Relaxed structures: CrTe2F

In CrTe2F, every Cr atom was replaced by Mo or W. Each began in the structure of CrTe2F, and the atoms and the lattice relaxed within its symmetry.

CrTe2F (R-3m), spin-polarized, unstable to distortion according to a learned potential, relaxed in r2SCAN (VASP):
{"group": "R-3m", "cell": {"a": 4.113, "c": 21.585}, "sites": [["Cr", "3a", 0, 0, 0], ["F", "3b", 0, 0, 0.5], ["Te", "6c", 0, 0, 0.3948]]}

WTe2F (R-3m), unstable to distortion according to a learned potential, relaxed in r2SCAN (VASP):
{"group": "R-3m", "cell": {"a": 3.579, "c": 25.134}, "sites": [["F", "3b", 0, 0, 0.5], ["Te", "6c", 0, 0, 0.4052], ["W", "3a", 0, 0, 0]]}

MoTe2F (R-3m), held on the lattice of CrTe2F, spin-polarized, relaxed in PBEsol (VASP):
{"group": "R-3m", "cell": {"a": 3.989, "c": 21.499}, "sites": [["F", "3b", 0, 0, 0.5], ["Mo", "3a", 0, 0, 0], ["Te", "6c", 0, 0, 0.3972]]}

MoTe2F (R-3m), held on the lattice of CrTe2F, spin-polarized, relaxed in r2SCAN (VASP) (doubtful):
{"group": "R-3m", "cell": {"a": 4.113, "c": 21.587}, "sites": [["F", "3b", 0, 0, 0.5], ["Mo", "3a", 0, 0, 0], ["Te", "6c", 0, 0, 0.3966]]}
